Relaxed structures: PtAuCu6

In PtAuCu6, one Pt atom in 4 was replaced by Mn, Fe or Ni. All runs used one cell of 32 atoms, in which the atoms and the lattice relaxed.

PtAuCu6 (P4/mmm), relaxed in r2SCAN:
{"group": "P4/mmm", "cell": {"a": 3.708, "c": 7.414}, "sites": [["Au", "1b", 0, 0, 0.5], ["Cu", "1c", 0.5, 0.5, 0], ["Cu", "1d", 0.5, 0.5, 0.5], ["Cu", "4i", 0, 0.5, 0.2456], ["Pt", "1a", 0, 0, 0]]}

PtAuCu6 (P4/mmm), relaxed in PBEsol:
{"group": "P4/mmm", "cell": {"a": 3.69, "c": 7.375}, "sites": [["Au", "1b", 0, 0, 0.5], ["Cu", "1c", 0.5, 0.5, 0], ["Cu", "1d", 0.5, 0.5, 0.5], ["Cu", "4i", 0, 0.5, 0.246], ["Pt", "1a", 0, 0, 0]]}

PtAuCu6 (P4/mmm), relaxed in r2SCAN+rVV10:
{"group": "P4/mmm", "cell": {"a": 3.692, "c": 7.38}, "sites": [["Au", "1b", 0, 0, 0.5], ["Cu", "1c", 0.5, 0.5, 0], ["Cu", "1d", 0.5, 0.5, 0.5], ["Cu", "4i", 0, 0.5, 0.2459], ["Pt", "1a", 0, 0, 0]]}

PtAuCu6 (P4/mmm), relaxed in HSE06:
{"group": "P4/mmm", "cell": {"a": 3.739, "c": 7.487}, "sites": [["Au", "1b", 0, 0, 0.5], ["Cu", "1c", 0.5, 0.5, 0], ["Cu", "1d", 0.5, 0.5, 0.5], ["Cu", "4i", 0, 0.5, 0.2452], ["Pt", "1a", 0, 0, 0]]}

Mn substituting for Pt in PtAuCu6 (P4/mmm), 1 in 4, spin-polarized, relaxed in r2SCAN:
{"group": "I4/mmm", "cell": {"a": 7.428, "c": 14.772}, "sites": [["Au", "4d", 0, 0.5, 0.25], ["Au", "4e", 0, 0, 0.2485], ["Cu", "8f", 0.25, 0.25, 0.25], ["Cu", "8h", 0.2492, 0.2492, 0], ["Cu", "16n", 0, 0.249, 0.3769], ["Cu", "16n", 0, 0.2499, 0.1222], ["Mn", "2a", 0, 0, 0], ["Pt", "2b", 0, 0, 0.5], ["Pt", "4c", 0, 0.5, 0]]}

Mn substituting for Pt in PtAuCu6 (P4/mmm), 1 in 4, spin-polarized, relaxed in PBEsol:
{"group": "I4/mmm", "cell": {"a": 7.38, "c": 14.705}, "sites": [["Au", "4d", 0, 0.5, 0.25], ["Au", "4e", 0, 0, 0.249], ["Cu", "8f", 0.25, 0.25, 0.25], ["Cu", "8h", 0.2482, 0.2482, 0], ["Cu", "16n", 0, 0.2488, 0.122], ["Cu", "16n", 0, 0.2493, 0.3769], ["Mn", "2a", 0, 0, 0], ["Pt", "2b", 0, 0, 0.5], ["Pt", "4c", 0, 0.5, 0]]}

Mn substituting for Pt in PtAuCu6 (P4/mmm), 1 in 4, spin-polarized, relaxed in r2SCAN+rVV10:
{"group": "I4/mmm", "cell": {"a": 7.394, "c": 14.709}, "sites": [["Au", "4d", 0, 0.5, 0.25], ["Au", "4e", 0, 0, 0.2486], ["Cu", "8f", 0.25, 0.25, 0.25], ["Cu", "8h", 0.249, 0.249, 0], ["Cu", "16n", 0, 0.2491, 0.3769], ["Cu", "16n", 0, 0.2497, 0.1223], ["Mn", "2a", 0, 0, 0], ["Pt", "2b", 0, 0, 0.5], ["Pt", "4c", 0, 0.5, 0]]}

Fe substituting for Pt in PtAuCu6 (P4/mmm), 1 in 4, spin-polarized, relaxed in r2SCAN:
{"group": "I4/mmm", "cell": {"a": 7.412, "c": 14.763}, "sites": [["Au", "4d", 0, 0.5, 0.25], ["Au", "4e", 0, 0, 0.2494], ["Cu", "8f", 0.25, 0.25, 0.25], ["Cu", "8h", 0.2481, 0.2481, 0], ["Cu", "16n", 0, 0.2473, 0.1211], ["Cu", "16n", 0, 0.2497, 0.3771], ["Fe", "2a", 0, 0, 0], ["Pt", "2b", 0, 0, 0.5], ["Pt", "4c", 0, 0.5, 0]]}

Fe substituting for Pt in PtAuCu6 (P4/mmm), 1 in 4, spin-polarized, relaxed in PBEsol:
{"group": "I4/mmm", "cell": {"a": 7.364, "c": 14.703}, "sites": [["Au", "4d", 0, 0.5, 0.25], ["Au", "4e", 0, 0, 0.2496], ["Cu", "8f", 0.25, 0.25, 0.25], ["Cu", "8h", 0.247, 0.247, 0], ["Cu", "16n", 0, 0.2467, 0.1212], ["Cu", "16n", 0, 0.2498, 0.377], ["Fe", "2a", 0, 0, 0], ["Pt", "2b", 0, 0, 0.5], ["Pt", "4c", 0, 0.5, 0]]}

Fe substituting for Pt in PtAuCu6 (P4/mmm), 1 in 4, spin-polarized, relaxed in r2SCAN+rVV10:
{"group": "I4/mmm", "cell": {"a": 7.379, "c": 14.697}, "sites": [["Au", "4d", 0, 0.5, 0.25], ["Au", "4e", 0, 0, 0.2495], ["Cu", "8f", 0.25, 0.25, 0.25], ["Cu", "8h", 0.2479, 0.2479, 0], ["Cu", "16n", 0, 0.2472, 0.1212], ["Cu", "16n", 0, 0.2497, 0.377], ["Fe", "2a", 0, 0, 0], ["Pt", "2b", 0, 0, 0.5], ["Pt", "4c", 0, 0.5, 0]]}

Ni substituting for Pt in PtAuCu6 (P4/mmm), 1 in 4, relaxed in r2SCAN:
{"group": "I4/mmm", "cell": {"a": 7.386, "c": 14.771}, "sites": [["Au", "4d", 0, 0.5, 0.25], ["Au", "4e", 0, 0, 0.2498], ["Cu", "8f", 0.25, 0.25, 0.25], ["Cu", "8h", 0.2458, 0.2458, 0], ["Cu", "16n", 0, 0.2451, 0.1204], ["Cu", "16n", 0, 0.2504, 0.3774], ["Ni", "2a", 0, 0, 0], ["Pt", "2b", 0, 0, 0.5], ["Pt", "4c", 0, 0.5, 0]]}

Ni substituting for Pt in PtAuCu6 (P4/mmm), 1 in 4, relaxed in PBEsol:
{"group": "I4/mmm", "cell": {"a": 7.351, "c": 14.696}, "sites": [["Au", "4d", 0, 0.5, 0.25], ["Au", "4e", 0, 0, 0.2498], ["Cu", "8f", 0.25, 0.25, 0.25], ["Cu", "8h", 0.246, 0.246, 0], ["Cu", "16n", 0, 0.2453, 0.1207], ["Cu", "16n", 0, 0.2505, 0.3772], ["Ni", "2a", 0, 0, 0], ["Pt", "2b", 0, 0, 0.5], ["Pt", "4c", 0, 0.5, 0]]}

Ni substituting for Pt in PtAuCu6 (P4/mmm), 1 in 4, relaxed in r2SCAN+rVV10:
{"group": "I4/mmm", "cell": {"a": 7.355, "c": 14.702}, "sites": [["Au", "4d", 0, 0.5, 0.25], ["Au", "4e", 0, 0, 0.2498], ["Cu", "8f", 0.25, 0.25, 0.25], ["Cu", "8h", 0.2458, 0.2458, 0], ["Cu", "16n", 0, 0.245, 0.1205], ["Cu", "16n", 0, 0.2505, 0.3773], ["Ni", "2a", 0, 0, 0], ["Pt", "2b", 0, 0, 0.5], ["Pt", "4c", 0, 0.5, 0]]}

Ni substituting for Pt in PtAuCu6 (P4/mmm), 1 in 4, relaxed in HSE06:
{"group": "I4/mmm", "cell": {"a": 7.451, "c": 14.919}, "sites": [["Au", "4d", 0, 0.5, 0.25], ["Au", "4e", 0, 0, 0.2497], ["Cu", "8f", 0.25, 0.25, 0.25], ["Cu", "8h", 0.2464, 0.2464, 0], ["Cu", "16n", 0, 0.2458, 0.1205], ["Cu", "16n", 0, 0.2504, 0.3776], ["Ni", "2a", 0, 0, 0], ["Pt", "2b", 0, 0, 0.5], ["Pt", "4c", 0, 0.5, 0]]}
